Computed properties of MgPtIn4 (I4/mcm)

The starting structure is a calculated one from the Alexandria database (agm003752823).

We optimised the atoms and lattice with plane-wave PBEsol in our DFT code, keeping the symmetry. We then ran the hybrid HSE06 (our DFT code) on the result. For comparison we relaxed it with the machine-learned potential MACE-MPA-0.

Computing times, on virtual CPUs of a shared AMD EPYC server
Method | k-points | One run
PBEsol (our DFT code) | 6×6×6 | 46 s on 1 CPU
r2SCAN (VASP) | 6×6×6 | not given
HSE06 (our DFT code) | 6×6×6 | 75 s on 12 CPUs
MACE-MPA-0 | n/a | under 1 s on 1 CPU
One run is the wall time to compute the 12-atom cell from scratch, at fixed geometry with those k-points, plus any analysis of its bands, orbitals and charges, which differs between methods.

PBEsol: This metal's shear constants change too much with the k-mesh or smearing to give. HSE06 tends to make a metal's bands too wide and its moments too large, so a GGA is often nearer to measurement. The density of states is a broadened average over interpolated bands, and can be 20% or more from the value at the Fermi level itself.

The crystal is tetragonal (I4/mcm). Its primitive cell in POSCAR format:
MgPtIn4
1.0
-3.4393 3.4393 5.5013
3.4393 -3.4393 5.5013
3.4393 3.4393 -5.5013
Mg In Pt
2 8 2
Direct
0 0 0
0.5 0.5 0
0.7937 0.2937 0.8071
0.2063 0.7063 0.1929
0.2937 0.4866 0.5
0.7063 0.5134 0.5
0.4866 0.9866 0.1929
0.5134 0.0134 0.8071
0.9866 0.7937 0.5
0.0134 0.2063 0.5
0.25 0.25 0
0.75 0.75 0

Property | PBEsol | HSE06 | MACE-MPA-0
Formation energy (eV/atom) | −0.309 | n/a | −0.299
Volume per atom (Å³) | 21.69 | n/a | 22.52
Bulk modulus (GPa) | 72 | n/a | 59
Density of states within 0.4 eV of E_F (states/eV per atom) | 0.38 | 0.33 | n/a
Highest phonon at Γ (cm⁻¹) | 283 | n/a | 261

It has no band gap in PBEsol. It has none in HSE06 either.

At 0 K, PBEsol finds no imaginary vibration at the zone centre.